Relaxed structures: Mo2SeTe3

Sheets with different numbers of (001) layers were taken from layered Mo2SeTe3, stacked as in the bulk. Indices refer to the conventional cell of the ordered crystal (Pm). Each sheet stands free in vacuum, and its atoms and in-plane lattice relaxed.

Mo2SeTe3 (Pm), relaxed in PBE+D3(BJ) (VASP):
{"group": "Pm", "cell": {"a": 6.248, "b": 3.415, "c": 13.071, "beta": 93.98}, "sites": [["Mo", "1a", 0.221, 0, 0.0011], ["Mo", "1a", 0.6455, 0, 0.4909], ["Mo", "1b", 0.2911, 0.5, 0.5063], ["Mo", "1b", 0.8398, 0.5, 0.9889], ["Se", "1b", 0.4424, 0.5, 0.901], ["Se", "1b", 0.5282, 0.5, 0.357], ["Te", "1a", 0.0224, 0, 0.3861], ["Te", "1a", 0.4163, 0, 0.6595], ["Te", "1a", 0.6198, 0, 0.1136], ["Te", "1a", 0.9297, 0, 0.838], ["Te", "1b", 0.1285, 0.5, 0.1513], ["Te", "1b", 0.9153, 0.5, 0.6062]]}

A sheet of Mo2SeTe3 (Pm), 1 layer, relaxed in PBE+D3(BJ) (VASP):
12
Lattice="3.3979 0 0 0 6.2215 0 0 0 23.3558" pbc="T T F"
Te 1.699 0.669 6.447
Te 0 3.749 6.931
Mo 0 1.371 8.421
Mo 1.699 5.235 8.579
Se 1.699 2.844 9.736
Te 0 5.93 10.557
Te 0 2.906 12.936
Te 1.699 6.056 13.621
Mo 1.699 2.262 14.936
Mo 0 4.487 15.149
Te 0 0.71 16.571
Se 1.699 3.862 16.899

A sheet of Mo2SeTe3 (Pm), 2 layers, relaxed in PBE+D3(BJ) (VASP):
24
Lattice="3.4057 0 0 0 6.2334 0 0 0 36.3909" pbc="T T F"
Te 1.703 0.65 6.43
Te 0 3.737 6.913
Mo 0 1.357 8.402
Mo 1.703 5.225 8.557
Se 1.703 2.832 9.711
Te 0 5.923 10.53
Te 0 2.918 12.881
Te 1.703 6.078 13.57
Mo 1.703 2.277 14.882
Mo 0 4.5 15.083
Te 0 0.71 16.459
Se 1.703 3.89 16.833
Te 1.703 1.588 19.549
Te 0 4.683 20.041
Mo 0 2.296 21.512
Mo 1.703 6.17 21.673
Se 1.703 3.771 22.821
Te 0 0.632 23.647
Te 0 3.836 26.002
Te 1.703 0.76 26.692
Mo 1.703 3.193 28
Mo 0 5.42 28.212
Te 0 1.638 29.629
Se 1.703 4.794 29.96
